Relaxed structures: Nb2C

Films of Nb2C with (11-20) faces were cut to different thicknesses. Each has the bulk's composition, and bare surfaces. The in-plane lattice was held at the bulk's, and all atoms relaxed.

The (11-20) surface of Nb2C (P-3m1), 4.7 Å film, relaxed in r2SCAN (VASP):
9
Lattice="4.9811 0 0 0 5.4254 0 0 0 16.1054" pbc="T T F"
Nb 3.857 0.984 6.59
C 0 2.713 6.578
Nb 1.124 4.441 6.59
C 0 0 8.053
Nb 1.327 1.772 8.053
Nb 3.654 3.653 8.053
Nb 3.857 0.984 9.515
C 0 2.713 9.528
Nb 1.124 4.441 9.515

The (11-20) surface of Nb2C (P-3m1), 6.2 Å film, relaxed in r2SCAN (VASP):
12
Lattice="4.9811 0 0 0 5.4254 0 0 0 17.6581" pbc="T T F"
Nb 3.843 0.981 6.552
C 0 2.713 6.564
Nb 1.138 4.445 6.552
Nb 1.26 1.774 8.029
Nb 3.721 3.651 8.029
C 0 0 8.063
Nb 3.721 0.939 9.629
C 0 2.713 9.595
Nb 1.26 4.487 9.629
C 0 0 11.094
Nb 1.138 1.732 11.106
Nb 3.843 3.693 11.106

The (11-20) surface of Nb2C (P-3m1), 7.8 Å film, relaxed in r2SCAN (VASP):
15
Lattice="4.9811 0 0 0 5.4254 0 0 0 19.2108" pbc="T T F"
Nb 3.846 0.965 6.552
C 0 2.713 6.57
Nb 1.135 4.461 6.552
C 0 0 8.044
Nb 1.289 1.779 8.006
Nb 3.692 3.647 8.006
Nb 3.779 0.921 9.605
C 0 2.713 9.605
Nb 1.202 4.504 9.605
C 0 0 11.166
Nb 1.289 1.779 11.205
Nb 3.692 3.647 11.205
C 0 2.713 12.641
Nb 3.846 0.965 12.658
Nb 1.135 4.461 12.658
